Relaxed structures: ZnO

The amount of Ag in ZnO was varied, by putting it in place of one Zn atom (site 6 of 6) in cells of 36 and 12 atoms. In each cell the atoms and the lattice relaxed.

Ag substituting for Zn (site 6 of 6) in ZnO (P3m1), 5.56% Ag, spin-polarized, relaxed in r2SCAN:
{"group": "P31m", "cell": {"a": 5.621, "c": 15.771}, "sites": [["Ag", "1a", 0, 0, 0.1712], ["O", "1a", 0, 0, 0.0272], ["O", "2b", "1/3", "2/3", 0.0393], ["O", "3c", 0, 0.3341, 0.5416], ["O", "3c", 0, 0.3362, 0.8711], ["O", "3c", 0, 0.3732, 0.2128], ["O", "3c", 0, 0.6673, 0.7064], ["O", "3c", 0, 0.6701, 0.3768], ["Zn", "2b", "1/3", "2/3", 0.1643], ["Zn", "3c", 0, 0.3339, 0.6669], ["Zn", "3c", 0, 0.3351, 0.9971], ["Zn", "3c", 0, 0.336, 0.3363], ["Zn", "3c", 0, 0.6676, 0.5019], ["Zn", "3c", 0, 0.6689, 0.8318]]}

Ag substituting for Zn (site 6 of 6) in ZnO (P3m1), 5.56% Ag, spin-polarized, relaxed in PBEsol:
{"group": "P31m", "cell": {"a": 5.61, "c": 15.766}, "sites": [["Ag", "1a", 0, 0, 0.172], ["O", "1a", 0, 0, 0.0284], ["O", "2b", "1/3", "2/3", 0.0393], ["O", "3c", 0, 0.334, 0.5416], ["O", "3c", 0, 0.336, 0.8714], ["O", "3c", 0, 0.3718, 0.2125], ["O", "3c", 0, 0.6672, 0.7066], ["O", "3c", 0, 0.6696, 0.3767], ["Zn", "2b", "1/3", "2/3", 0.1641], ["Zn", "3c", 0, 0.3339, 0.6668], ["Zn", "3c", 0, 0.3345, 0.9972], ["Zn", "3c", 0, 0.3352, 0.336], ["Zn", "3c", 0, 0.6675, 0.5017], ["Zn", "3c", 0, 0.6688, 0.8319]]}

Ag substituting for Zn (site 6 of 6) in ZnO (P3m1), 16.7% Ag, spin-polarized, relaxed in r2SCAN:
12
Lattice="1.6173 -2.8012 0 -3.2346 0 0 0 0 -16.3402" pbc="T T T"
Zn 0 0 -16.113
O 0 0 -14.12
Zn -1.617 -0.934 -13.501
O -1.617 -0.934 -11.517
Zn 0 0 -10.897
O 0 0 -8.914
Zn -1.617 -0.934 -8.292
O -1.617 -0.934 -6.314
Zn 0 0 -5.672
O 0 0 -3.73
Ag 0 -1.867 -2.593
O 0 -1.867 -0.377

Ag substituting for Zn (site 6 of 6) in ZnO (P3m1), 16.7% Ag, spin-polarized, relaxed in PBEsol:
12
Lattice="1.6144 -2.7962 0 -3.2287 0 0 0 0 -16.2976" pbc="T T T"
Zn 0 0 -16.087
O 0 0 -14.096
Zn -1.614 -0.932 -13.474
O -1.614 -0.932 -11.492
Zn 0 0 -10.867
O 0 0 -8.888
Zn -1.614 -0.932 -8.259
O -1.614 -0.932 -6.285
Zn 0 0 -5.636
O 0 0 -3.703
Ag 0 -1.864 -2.594
O 0 -1.864 -0.394
